Relaxed structures: YGaN2

Biaxial strain was applied to YGaN2 in the (001) plane. Positive strain is tensile. Indices refer to the conventional cell of the ordered crystal (P-4m2). The atoms and the rest of the lattice relaxed, so that the only stress is the imposed one.

YGaN2 (P-4m2), relaxed in r2SCAN (GPAW):
{"group": "P-4m2", "cell": {"a": 3.48, "c": 4.862}, "sites": [["Ga", "1a", 0, 0, 0], ["N", "2g", 0, 0.5, 0.216], ["Y", "1c", 0.5, 0.5, 0.5]]}

YGaN2 (P-4m2), -1% biaxial strain in the (001) plane, relaxed in PBEsol (Quantum ESPRESSO):
{"group": "P-4m2", "cell": {"a": 3.424, "c": 4.897}, "sites": [["Ga", "1a", 0, 0, 0], ["N", "2g", 0, 0.5, 0.2148], ["Y", "1c", 0.5, 0.5, 0.5]]}

YGaN2 (P-4m2), -1% biaxial strain in the (001) plane, relaxed in PBE (VASP):
{"group": "P-4m2", "cell": {"a": 3.464, "c": 4.945}, "sites": [["Ga", "1a", 0, 0, 0], ["N", "2g", 0, 0.5, 0.2166], ["Y", "1c", 0.5, 0.5, 0.5]]}

YGaN2 (P-4m2), -1% biaxial strain in the (001) plane, relaxed in r2SCAN (GPAW):
{"group": "P-4m2", "cell": {"a": 3.445, "c": 4.928}, "sites": [["Ga", "1a", 0, 0, 0], ["N", "2g", 0, 0.5, 0.2165], ["Y", "1c", 0.5, 0.5, 0.5]]}

YGaN2 (P-4m2), -2% biaxial strain in the (001) plane, relaxed in PBEsol (Quantum ESPRESSO):
{"group": "P-4m2", "cell": {"a": 3.389, "c": 4.958}, "sites": [["Ga", "1a", 0, 0, 0], ["N", "2g", 0, 0.5, 0.2152], ["Y", "1c", 0.5, 0.5, 0.5]]}

YGaN2 (P-4m2), -2% biaxial strain in the (001) plane, relaxed in PBE (VASP):
{"group": "P-4m2", "cell": {"a": 3.429, "c": 5.004}, "sites": [["Ga", "1a", 0, 0, 0], ["N", "2g", 0, 0.5, 0.2168], ["Y", "1c", 0.5, 0.5, 0.5]]}

YGaN2 (P-4m2), -2% biaxial strain in the (001) plane, relaxed in r2SCAN (GPAW):
{"group": "P-4m2", "cell": {"a": 3.41, "c": 4.99}, "sites": [["Ga", "1a", 0, 0, 0], ["N", "2g", 0, 0.5, 0.217], ["Y", "1c", 0.5, 0.5, 0.5]]}

YGaN2 (P-4m2), -3% biaxial strain in the (001) plane, relaxed in PBEsol (Quantum ESPRESSO):
{"group": "P-4m2", "cell": {"a": 3.355, "c": 5.016}, "sites": [["Ga", "1a", 0, 0, 0], ["N", "2g", 0, 0.5, 0.2156], ["Y", "1c", 0.5, 0.5, 0.5]]}

YGaN2 (P-4m2), -3% biaxial strain in the (001) plane, relaxed in PBE (VASP):
{"group": "P-4m2", "cell": {"a": 3.394, "c": 5.059}, "sites": [["Ga", "1a", 0, 0, 0], ["N", "2g", 0, 0.5, 0.217], ["Y", "1c", 0.5, 0.5, 0.5]]}

YGaN2 (P-4m2), -3% biaxial strain in the (001) plane, relaxed in r2SCAN (GPAW):
{"group": "P-4m2", "cell": {"a": 3.376, "c": 5.049}, "sites": [["Ga", "1a", 0, 0, 0], ["N", "2g", 0, 0.5, 0.2174], ["Y", "1c", 0.5, 0.5, 0.5]]}

YGaN2 (P-4m2), -3% biaxial strain in the (001) plane, other dimensions held, relaxed in PBEsol (Quantum ESPRESSO):
{"group": "P-4m2", "cell": {"a": 3.355, "c": 4.832}, "sites": [["Ga", "1a", 0, 0, 0], ["N", "2g", 0, 0.5, 0.2131], ["Y", "1c", 0.5, 0.5, 0.5]]}

YGaN2 (P-4m2), -3% biaxial strain in the (001) plane, other dimensions held, relaxed in PBE (VASP):
{"group": "P-4m2", "cell": {"a": 3.394, "c": 4.882}, "sites": [["Ga", "1a", 0, 0, 0], ["N", "2g", 0, 0.5, 0.2146], ["Y", "1c", 0.5, 0.5, 0.5]]}

YGaN2 (P-4m2), -3% biaxial strain in the (001) plane, other dimensions held, relaxed in r2SCAN (GPAW):
{"group": "P-4m2", "cell": {"a": 3.376, "c": 4.862}, "sites": [["Ga", "1a", 0, 0, 0], ["N", "2g", 0, 0.5, 0.2155], ["Y", "1c", 0.5, 0.5, 0.5]]}
